Relaxed structures: Ta2MoGa2

Films of Ta2MoGa2 with (100) faces were cut to different thicknesses. Each has the bulk's composition, and bare surfaces. Indices refer to the conventional cell of the ordered crystal (P4/mbm). The in-plane lattice was held at the bulk's, and all atoms relaxed.

Ta2MoGa2 (P4/mbm), relaxed in PBEsol (VASP):
{"group": "P4/mbm", "cell": {"a": 6.694, "c": 3.513}, "sites": [["Ga", "4h", 0.1283, 0.3717, 0.5], ["Mo", "2b", 0, 0, 0.5], ["Ta", "4g", 0.174, 0.674, 0]]}

The (100) surface of Ta2MoGa2 (P4/mbm), 6.7 Å film, relaxed in r2SCAN (VASP):
10
Lattice="6.7266 0 0 0 3.532 0 0 0 18.6765" pbc="T T F"
Ga 0.811 1.766 6.487
Ta 5.253 0 6.762
Mo 3.422 1.766 7.677
Ga 5.99 1.766 8.549
Ta 1.341 0 8.658
Ta 4.704 0 10.018
Ga 2.626 1.766 10.127
Mo 0.059 1.766 10.999
Ta 1.89 0 11.915
Ga 4.174 1.766 12.189

The (100) surface of Ta2MoGa2 (P4/mbm), 6.7 Å film, relaxed in PBEsol (VASP):
10
Lattice="6.694 0 0 0 3.513 0 0 0 18.6765" pbc="T T F"
Ga 0.827 1.757 6.489
Ta 5.198 0 6.774
Mo 3.399 1.757 7.692
Ga 5.97 1.757 8.54
Ta 1.34 0 8.677
Ta 4.687 0 10
Ga 2.623 1.757 10.137
Mo 0.052 1.757 10.985
Ta 1.851 0 11.902
Ga 4.174 1.757 12.187

The (100) surface of Ta2MoGa2 (P4/mbm), 10.0 Å film, relaxed in r2SCAN (VASP):
15
Lattice="6.7266 0 0 0 3.532 0 0 0 22.0234" pbc="T T F"
Ga 0.78 1.766 6.448
Ta 5.216 0 6.722
Mo 3.402 1.766 7.672
Ga 5.983 1.766 8.512
Ta 1.3 0 8.614
Ta 4.621 0 9.877
Ga 2.504 1.766 10.127
Mo 0 1.766 11.012
Ga 4.222 1.766 11.896
Ta 2.106 0 12.146
Ta 5.427 0 13.41
Ga 0.743 1.766 13.512
Mo 3.324 1.766 14.351
Ta 1.51 0 15.302
Ga 5.947 1.766 15.575

The (100) surface of Ta2MoGa2 (P4/mbm), 10.0 Å film, relaxed in PBEsol (VASP):
15
Lattice="6.694 0 0 0 3.513 0 0 0 22.0234" pbc="T T F"
Ga 0.782 1.757 6.455
Ta 5.163 0 6.747
Mo 3.377 1.757 7.692
Ga 5.958 1.757 8.522
Ta 1.293 0 8.627
Ta 4.591 0 9.875
Ga 2.485 1.757 10.137
Mo 0 1.757 11.012
Ga 4.209 1.757 11.886
Ta 2.102 0 12.149
Ta 5.401 0 13.396
Ga 0.736 1.757 13.502
Mo 3.317 1.757 14.332
Ta 1.531 0 15.277
Ga 5.912 1.757 15.569

The (100) surface of Ta2MoGa2 (P4/mbm), 13.4 Å film, relaxed in r2SCAN (VASP):
20
Lattice="6.7266 0 0 0 3.532 0 0 0 25.3703" pbc="T T F"
Ga 0.793 1.766 6.43
Ta 5.218 0 6.712
Mo 3.407 1.766 7.659
Ga 5.997 1.766 8.498
Ta 1.314 0 8.605
Ta 4.635 0 9.863
Ga 2.513 1.766 10.108
Mo 0.005 1.766 11.013
Ga 4.217 1.766 11.867
Ta 2.169 0 12.133
Ta 5.533 0 13.238
Ga 0.854 1.766 13.504
Mo 3.369 1.766 14.358
Ga 5.877 1.766 15.263
Ta 1.272 0 15.507
Ta 4.677 0 16.765
Ga 2.634 1.766 16.872
Mo 0.044 1.766 17.712
Ta 1.855 0 18.658
Ga 4.156 1.766 18.94

The (100) surface of Ta2MoGa2 (P4/mbm), 13.4 Å film, relaxed in PBEsol (VASP):
20
Lattice="6.694 0 0 0 3.513 0 0 0 25.3703" pbc="T T F"
Ga 0.797 1.757 6.445
Ta 5.175 0 6.741
Mo 3.388 1.757 7.682
Ga 5.973 1.757 8.516
Ta 1.31 0 8.62
Ta 4.608 0 9.871
Ga 2.496 1.757 10.123
Mo 0.006 1.757 11.02
Ga 4.203 1.757 11.871
Ta 2.169 0 12.141
Ta 5.515 0 13.23
Ga 0.856 1.757 13.499
Mo 3.353 1.757 14.351
Ga 5.843 1.757 15.248
Ta 1.261 0 15.5
Ta 4.657 0 16.751
Ga 2.626 1.757 16.854
Mo 0.041 1.757 17.689
Ta 1.828 0 18.629
Ga 4.144 1.757 18.925
